Crystal record: Au4ZnCdO8 (F-43m)

This crystal was modelled from Cu2ZnO4 (Fd-3m) by replacing 50% of the Zn by Cd in an ordered pattern, then replacing Cu by Au.

We optimised the atoms and lattice with plane-wave r2SCAN in VASP, keeping the symmetry. For comparison we relaxed it with PBEsol (VASP) and the machine-learned potential SevenNet-l3i5.

Computing times, on virtual CPUs of a shared AMD EPYC server
Method | k-points | One run
r2SCAN (VASP) | 7×7×7 | 3.2 min on 8 CPUs
PBEsol (VASP) | 7×7×7 | 1.8 min on 2 CPUs
v2-sregTM (VASP) | 7×7×7 | 3.4 min on 4 CPUs
rSCAN (VASP) | 7×7×7 | 5 min on 4 CPUs
HSE06 (VASP) | 4×4×4 | 35 min on 16 CPUs
SevenNet-l3i5 | n/a | under 1 s on 1 CPU
One run is the wall time to compute the 14-atom cell from scratch, at fixed geometry with those k-points, plus any analysis of its bands, orbitals and charges, which differs between methods.

A machine-learned potential finds that this structure, once disturbed, distorts and gains at least 316 meV per atom. Optical values are for the mean permittivity over polarisations, from direct transitions, broadened by 0.1 eV or more, and lack excitons, local fields and phonons. They have a k-mesh of their own (10×10×10), which can leave them a few per cent off. Free electrons have Gaussian fillings of 0.2 eV here, and an assumed damping of 0.1 eV. In tests on known metals, the reflectance of orange or red light was typically 5 points off, but up to 30 in coloured ones such as copper and gold. In tests on known crystals, the index and extinction at 193 nm were typically 0.1 off, and at times 0.6.

data_Au4ZnCdO8
_symmetry_space_group_name_H-M 'F-43m'
_symmetry_Int_Tables_number 216
_cell_length_a 9.141
_cell_length_b 9.141
_cell_length_c 9.141
_cell_angle_alpha 90
_cell_angle_beta 90
_cell_angle_gamma 90
loop_
_atom_site_label
_atom_site_fract_x
_atom_site_fract_y
_atom_site_fract_z
O1 0.1425 0.1425 0.1425
O2 0.1214 0.1214 0.6214
Au1 0.1217 0.1217 0.3783
Cd1 0 0 0
Zn1 0.25 0.25 0.75

Property | Method and value
Formation energy (eV/atom) | r2SCAN gives −0.128, PBEsol gives −0.125, SevenNet-l3i5 gives −0.114
Volume per atom (Å³) | r2SCAN gives 13.64, PBEsol gives 13.48, SevenNet-l3i5 gives 14.18
Reflectance at 589 nm (%) | r2SCAN gives 23.8, PBEsol gives 27.5
Refractive index at 589 nm | r2SCAN gives 2.72, PBEsol gives 2.82
Extinction coefficient at 193 nm | r2SCAN gives 0.77, PBEsol gives 0.97

It has no band gap in r2SCAN, and the states at the Fermi level are mainly Au d and O p. LDA in the program Quantum ESPRESSO disagrees on the formation energy, giving −0.295 eV/atom.

At 0 K, SevenNet-l3i5 finds it unstable, with imaginary vibration at the zone centre (down to 339i cm⁻¹).